Relaxed structures: VIr4Ni3

In VIr4Ni3, every Ni atom was replaced by Fe, Co or Pd. Each began in the structure of VIr4Ni3, and the atoms and the lattice relaxed within its symmetry.

VIr4Ni3 (I4/mmm), relaxed in r2SCAN:
{"group": "I4/mmm", "cell": {"a": 3.786, "c": 14.164}, "sites": [["Ir", "8g", 0, 0.5, 0.1247], ["Ni", "2b", 0, 0, 0.5], ["Ni", "4e", 0, 0, 0.2542], ["V", "2a", 0, 0, 0]]}

VIr4Ni3 (I4/mmm), relaxed in PBEsol:
{"group": "I4/mmm", "cell": {"a": 3.76, "c": 14.205}, "sites": [["Ir", "8g", 0, 0.5, 0.1246], ["Ni", "2b", 0, 0, 0.5], ["Ni", "4e", 0, 0, 0.2537], ["V", "2a", 0, 0, 0]]}

VIr4Ni3 (I4/mmm), relaxed in HSEsol:
{"group": "I4/mmm", "cell": {"a": 3.767, "c": 13.808}, "sites": [["Ir", "8g", 0, 0.5, 0.1251], ["Ni", "2b", 0, 0, 0.5], ["Ni", "4e", 0, 0, 0.2545], ["V", "2a", 0, 0, 0]]}

VIr4Ni3 (I4/mmm), relaxed in HSE06:
{"group": "I4/mmm", "cell": {"a": 3.794, "c": 13.919}, "sites": [["Ir", "8g", 0, 0.5, 0.1248], ["Ni", "2b", 0, 0, 0.5], ["Ni", "4e", 0, 0, 0.2547], ["V", "2a", 0, 0, 0]]}

VIr4Fe3 (I4/mmm), spin-polarized, not the ground state, relaxed in PBEsol (doubtful: it relaxed to a cell whose proportions differ from the given one's by over 8%):
{"group": "I4/mmm", "cell": {"a": 3.743, "c": 14.466}, "sites": [["Fe", "2b", 0, 0, 0.5], ["Fe", "4e", 0, 0, 0.2511], ["Ir", "8g", 0, 0.5, 0.1244], ["V", "2a", 0, 0, 0]]}

VIr4Co3 (I4/mmm), spin-polarized, relaxed in PBEsol:
{"group": "I4/mmm", "cell": {"a": 3.723, "c": 14.34}, "sites": [["Co", "2b", 0, 0, 0.5], ["Co", "4e", 0, 0, 0.2525], ["Ir", "8g", 0, 0.5, 0.1254], ["V", "2a", 0, 0, 0]]}

VIr4Pd3 (I4/mmm), relaxed in PBEsol:
{"group": "I4/mmm", "cell": {"a": 3.833, "c": 15.246}, "sites": [["Ir", "8g", 0, 0.5, 0.1194], ["Pd", "2b", 0, 0, 0.5], ["Pd", "4e", 0, 0, 0.2536], ["V", "2a", 0, 0, 0]]}

VIr4Pd3 (I4/mmm), relaxed in HSEsol:
{"group": "I4/mmm", "cell": {"a": 3.819, "c": 15.063}, "sites": [["Ir", "8g", 0, 0.5, 0.1185], ["Pd", "2b", 0, 0, 0.5], ["Pd", "4e", 0, 0, 0.2549], ["V", "2a", 0, 0, 0]]}

VIr4Pd3 (I4/mmm), relaxed in HSE06:
{"group": "I4/mmm", "cell": {"a": 3.847, "c": 15.183}, "sites": [["Ir", "8g", 0, 0.5, 0.1182], ["Pd", "2b", 0, 0, 0.5], ["Pd", "4e", 0, 0, 0.2553], ["V", "2a", 0, 0, 0]]}

VIr4Pd3 (I4/mmm), held on the lattice of VIr4Ni3, relaxed in r2SCAN:
{"group": "I4/mmm", "cell": {"a": 3.786, "c": 14.164}, "sites": [["Ir", "8g", 0, 0.5, 0.1204], ["Pd", "2b", 0, 0, 0.5], ["Pd", "4e", 0, 0, 0.2523], ["V", "2a", 0, 0, 0]]}

VIr4Pd3 (I4/mmm), held on the lattice of VIr4Ni3, relaxed in PBEsol:
{"group": "I4/mmm", "cell": {"a": 3.76, "c": 14.205}, "sites": [["Ir", "8g", 0, 0.5, 0.1206], ["Pd", "2b", 0, 0, 0.5], ["Pd", "4e", 0, 0, 0.2521], ["V", "2a", 0, 0, 0]]}

VIr4Pd3 (I4/mmm), held on the lattice of VIr4Ni3, relaxed in HSEsol:
{"group": "I4/mmm", "cell": {"a": 3.767, "c": 13.808}, "sites": [["Ir", "8g", 0, 0.5, 0.1203], ["Pd", "2b", 0, 0, 0.5], ["Pd", "4e", 0, 0, 0.2526], ["V", "2a", 0, 0, 0]]}
